Zr3TiSe8 (Cm)

Zr3TiSe8 was modelled from ZrSe2 (P21/m) by replacing 25% of the Zr by Ti in an ordered pattern.

PBEsol: plane-wave DFT (our DFT code), gave the structure
HSE06: hybrid DFT (our DFT code), relaxed for itself
MACE-MPA-0: machine-learned potential, relaxed for itself
r2SCAN: meta-GGA DFT (our DFT code), relaxed for itself

Computing times, on virtual CPUs of a shared Intel Xeon server
Method | k-points | One run
PBEsol (our DFT code) | 5×5×5 | 2.6 min on 1 CPU
r2SCAN (our DFT code) | 5×5×5 | 2.6 min on 1 CPU
mTASK (VASP) | 5×5×5 | not given
HSE06 (our DFT code) | 5×5×5 | 2.5 min on 8 CPUs
HSE06 (VASP) | 3×3×3 | not given
MACE-MPA-0 | n/a | under 1 s on 1 CPU
One run is the wall time to compute the 12-atom cell from scratch, at fixed geometry with those k-points, plus any analysis of its bands, orbitals and charges, which differs between methods.

The crystal is monoclinic (Cm). Its primitive cell in POSCAR format:
Zr3TiSe8
1.0
-5.2985 3.8327 0.0033
-5.2985 -3.8327 0.0033
3.2063 0 6.4556
Se Ti Zr
8 1 3
Direct
0.2273 0.4773 0.4262
0.725 0.975 0.4237
0.2802 0.0054 0.5676
0.7554 0.5302 0.5676
0.489 0.739 0.9484
0.9837 0.2337 0.9366
0.0334 0.7572 0.0681
0.5072 0.2834 0.0681
0.4463 0.6963 0.2675
0.9427 0.1927 0.2748
0.0565 0.8034 0.7256
0.5534 0.3065 0.7256

Zr has 7 Se at 2.65 to 2.95 Å; Ti has 7 Se at 2.53 to 3.01 Å.

At 0 K, PBEsol finds no imaginary vibration at the zone centre.

Property | PBEsol | HSE06 | MACE-MPA-0 | r2SCAN
Band gap (eV) | 0.22 | 1.16 | n/a | 0.74
Formation energy (eV/atom) | −1.234 | −1.383 | −1.180 | −1.413
Volume per atom (Å³) | 21.86 | 22.73 | 23.39 | 23.08
Bulk modulus (GPa) | 68 | n/a | 48 | 59
Harmonic-mean electron mass (m_e) | n/a | 0.389 | n/a | 0.434
Harmonic-mean hole mass (m_e) | n/a | 0.32 | n/a | 0.32
Shear modulus (GPa) | 31 | n/a | 22 | 28

The tight-binding model GFN1-xTB has no result, as it failed a test of convergence.